Relaxed structures: Ba2FeWO6

Biaxial strain was applied to Ba2FeWO6 in the (001) plane. Positive strain is tensile. The atoms and the rest of the lattice relaxed, so that the only stress is the imposed one.

Ba2FeWO6 (Fm-3m), spin-polarized, relaxed in PBEsol (VASP):
{"group": "Fm-3m", "cell": {"a": 8.076}, "sites": [["Ba", "8c", 0.25, 0.25, 0.25], ["Fe", "4b", 0, 0, 0.5], ["O", "24e", 0, 0, 0.241], ["W", "4a", 0, 0, 0]]}

Ba2FeWO6 (Fm-3m), -1% biaxial strain in the (001) plane, spin-polarized, relaxed in PBEsol (VASP):
{"group": "I4/mmm", "cell": {"a": 5.654, "c": 8.163}, "sites": [["Ba", "4d", 0, 0.5, 0.25], ["Fe", "2b", 0, 0, 0.5], ["O", "4e", 0, 0, 0.239], ["O", "8h", 0.2426, 0.2426, 0], ["W", "2a", 0, 0, 0]]}

Ba2FeWO6 (Fm-3m), +1% biaxial strain in the (001) plane, spin-polarized, relaxed in PBEsol (VASP):
{"group": "I4/mmm", "cell": {"a": 5.768, "c": 7.996}, "sites": [["Ba", "4d", 0, 0.5, 0.25], ["Fe", "2b", 0, 0, 0.5], ["O", "4e", 0, 0, 0.2429], ["O", "8h", 0.2393, 0.2393, 0], ["W", "2a", 0, 0, 0]]}

Ba2FeWO6 (Fm-3m), +2% biaxial strain in the (001) plane, spin-polarized, relaxed in PBEsol (VASP):
{"group": "I4/mmm", "cell": {"a": 5.825, "c": 7.924}, "sites": [["Ba", "4d", 0, 0.5, 0.25], ["Fe", "2b", 0, 0, 0.5], ["O", "4e", 0, 0, 0.2447], ["O", "8h", 0.2375, 0.2375, 0], ["W", "2a", 0, 0, 0]]}

Ba2FeWO6 (Fm-3m), +2% biaxial strain in the (001) plane, other dimensions held, spin-polarized, relaxed in PBEsol (VASP):
{"group": "I4/mmm", "cell": {"a": 5.825, "c": 8.076}, "sites": [["Ba", "4d", 0, 0.5, 0.25], ["Fe", "2b", 0, 0, 0.5], ["O", "4e", 0, 0, 0.2417], ["O", "8h", 0.2378, 0.2378, 0], ["W", "2a", 0, 0, 0]]}
